Relaxed structures: Ta

In pure Ta, one Ta atom in 32 was replaced by In or Au. All runs used one cell of 32 atoms, in which the atoms and the lattice relaxed.

In substituting for Ta in Ta (Im-3m), 1 in 32, relaxed in PBE (VASP):
{"group": "Fm-3m", "cell": {"a": 13.302}, "sites": [["In", "4a", 0, 0, 0], ["Ta", "4b", 0, 0, 0.5], ["Ta", "8c", 0.25, 0.25, 0.25], ["Ta", "24d", 0, 0.25, 0.25], ["Ta", "24e", 0, 0, 0.2516], ["Ta", "32f", 0.1253, 0.1253, 0.3747], ["Ta", "32f", 0.1278, 0.1278, 0.1278]]}

Au substituting for Ta in Ta (Im-3m), 1 in 32, relaxed in PBE (VASP):
{"group": "Fm-3m", "cell": {"a": 13.269}, "sites": [["Au", "4a", 0, 0, 0], ["Ta", "4b", 0, 0, 0.5], ["Ta", "8c", 0.25, 0.25, 0.25], ["Ta", "24d", 0, 0.25, 0.25], ["Ta", "24e", 0, 0, 0.2522], ["Ta", "32f", 0.1254, 0.1254, 0.3746], ["Ta", "32f", 0.1263, 0.1263, 0.1263]]}
